Relaxed structures: ZrPd6Sb

In ZrPd6Sb, a fraction x of the Zr atoms was replaced by Nb. Every composition used one cell of 16 atoms with 2 of these sites, and the atoms and the lattice relaxed.

ZrPd6Sb (P4/mmm), relaxed in PBEsol:
{"group": "P4/mmm", "cell": {"a": 5.637, "c": 3.968}, "sites": [["Pd", "2f", 0, 0.5, 0], ["Pd", "4k", 0.2458, 0.2458, 0.5], ["Sb", "1c", 0.5, 0.5, 0], ["Zr", "1a", 0, 0, 0]]}

ZrPd6Sb (P4/mmm), relaxed in HSE06:
{"group": "P4/mmm", "cell": {"a": 5.668, "c": 3.987}, "sites": [["Pd", "2f", 0, 0.5, 0], ["Pd", "4k", 0.2457, 0.2457, 0.5], ["Sb", "1c", 0.5, 0.5, 0], ["Zr", "1a", 0, 0, 0]]}

ZrPd6Sb (P4/mmm), relaxed in HSEsol:
{"group": "P4/mmm", "cell": {"a": 5.612, "c": 3.951}, "sites": [["Pd", "2f", 0, 0.5, 0], ["Pd", "4k", 0.2461, 0.2461, 0.5], ["Sb", "1c", 0.5, 0.5, 0], ["Zr", "1a", 0, 0, 0]]}

ZrNbPd12Sb2 (I4/mmm), relaxed in PBEsol:
{"group": "I4/mmm", "cell": {"a": 7.966, "c": 7.869}, "sites": [["Nb", "2a", 0, 0, 0], ["Pd", "8h", 0.2488, 0.2488, 0], ["Pd", "16n", 0, 0.2437, 0.247], ["Sb", "4c", 0, 0.5, 0], ["Zr", "2b", 0, 0, 0.5]]}

ZrNbPd12Sb2 (I4/mmm), relaxed in HSE06:
{"group": "I4/mmm", "cell": {"a": 8.009, "c": 7.894}, "sites": [["Nb", "2a", 0, 0, 0], ["Pd", "8h", 0.2491, 0.2491, 0], ["Pd", "16n", 0, 0.2437, 0.2466], ["Sb", "4c", 0, 0.5, 0], ["Zr", "2b", 0, 0, 0.5]]}

ZrNbPd12Sb2 (I4/mmm), relaxed in HSEsol:
{"group": "I4/mmm", "cell": {"a": 7.928, "c": 7.829}, "sites": [["Nb", "2a", 0, 0, 0], ["Pd", "8h", 0.249, 0.249, 0], ["Pd", "16n", 0, 0.2441, 0.2468], ["Sb", "4c", 0, 0.5, 0], ["Zr", "2b", 0, 0, 0.5]]}

NbPd6Sb (P4/mmm), relaxed in PBEsol:
{"group": "P4/mmm", "cell": {"a": 5.627, "c": 3.903}, "sites": [["Nb", "1a", 0, 0, 0], ["Pd", "2f", 0, 0.5, 0], ["Pd", "4k", 0.2418, 0.2418, 0.5], ["Sb", "1c", 0.5, 0.5, 0]]}

NbPd6Sb (P4/mmm), relaxed in HSE06:
{"group": "P4/mmm", "cell": {"a": 5.657, "c": 3.91}, "sites": [["Nb", "1a", 0, 0, 0], ["Pd", "2f", 0, 0.5, 0], ["Pd", "4k", 0.2413, 0.2413, 0.5], ["Sb", "1c", 0.5, 0.5, 0]]}

NbPd6Sb (P4/mmm), relaxed in HSEsol:
{"group": "P4/mmm", "cell": {"a": 5.6, "c": 3.88}, "sites": [["Nb", "1a", 0, 0, 0], ["Pd", "2f", 0, 0.5, 0], ["Pd", "4k", 0.2418, 0.2418, 0.5], ["Sb", "1c", 0.5, 0.5, 0]]}
